Monoclinic Ba4CuAu2 from first principles

Ba4CuAu2 was built from Ba4Au3 (C2/m) by replacing 33.3% of the Au by Cu in an ordered pattern.

The geometry is from r2SCAN (our DFT code, 500 eV cutoff) under symmetry constraints. Values from the hybrid HSE06 (our DFT code), PBEsol (our DFT code) and the machine-learned potential PET-OMat-S follow a separate relaxation.

Computing times, on virtual CPUs of a shared AMD EPYC server
Method | k-points | One run
r2SCAN (our DFT code) | 8×5×8 | 2.5 min on 1 CPU
PBEsol (our DFT code) | 8×5×8 | 1.7 min on 1 CPU
MS-PBEl (VASP) | 8×5×8 | not given
r2SCAN+SOC (our DFT code) | 8×5×8 | 2.2 min on 12 CPUs
HISS (our DFT code) | 7×4×7 | 54 s on 8 CPUs
HSE06 (our DFT code) | 7×4×7 | 52 s on 8 CPUs
PET-OMat-S | n/a | under 1 s on 1 CPU
One run is the wall time to compute the 7-atom cell from scratch, at fixed geometry with those k-points, plus any analysis of its bands, orbitals and charges, which differs between methods.

HSE06 tends to make a metal's bands too wide and its moments too large, so a GGA is often nearer to measurement. The density of states is a broadened average over interpolated bands, and can be 20% or more from the value at the Fermi level itself.

The crystal is monoclinic (C2/m). Its primitive cell in fractional coordinates:
a, b, c = 4.987, 8.413, 8.322 Å; α, β, γ = 121.88°, 107.43°, 90°
Ba 0.1538 0.5213 0.3076
Ba 0.8462 0.4787 0.6924
Ba 0.3966 0.1087 0.7933
Ba 0.6034 0.8913 0.2067
Cu 0 0 0
Au 0.1988 0.1896 0.3977
Au 0.8012 0.8104 0.6023

Formation energy (eV/atom): r2SCAN gives −0.431, HSE06 gives −0.392, PBEsol gives −0.360, PET-OMat-S gives −0.402
Volume per atom (Å³): r2SCAN gives 39.63, HSE06 gives 41.10, PBEsol gives 37.30, PET-OMat-S gives 40.67
Bulk modulus (GPa): r2SCAN gives 21, HSE06 gives 18, PBEsol gives 22, PET-OMat-S gives 19
Density of states within 0.4 eV of E_F (states/eV per atom): r2SCAN gives 0.76, HSE06 gives 0.64, PBEsol gives 0.77
Shear modulus (GPa): r2SCAN gives 10, HSE06 gives 10, PBEsol gives 10, PET-OMat-S gives 8
Debye temperature from elasticity (K): r2SCAN gives 124, HSE06 gives 123, PBEsol gives 124, PET-OMat-S gives 113

It has no band gap in r2SCAN. It has none in HISS or HSE06 either.

At 0 K, PBEsol finds no imaginary vibration at the zone centre.